Relaxed structures: PtCo2Si6

In PtCo2Si6, every Si atom was replaced by Al or Ge. Each began in the structure of PtCo2Si6, and the atoms and the lattice relaxed within its symmetry.

PtCo2Si6 (Immm), relaxed in PBEsol (GPAW):
{"group": "Immm", "cell": {"a": 3.822, "b": 5.608, "c": 11.449}, "sites": [["Co", "4i", 0, 0, 0.1689], ["Pt", "2c", 0, 0, 0.5], ["Si", "4g", 0, 0.2236, 0], ["Si", "8l", 0, 0.2651, 0.3251]]}

PtCo2Al6 (Immm), held on the lattice of PtCo2Si6, relaxed in PBEsol (GPAW):
{"group": "Immm", "cell": {"a": 3.822, "b": 5.608, "c": 11.449}, "sites": [["Al", "4g", 0, 0.2287, 0], ["Al", "8l", 0, 0.2613, 0.3272], ["Co", "4i", 0, 0, 0.1684], ["Pt", "2c", 0, 0, 0.5]]}
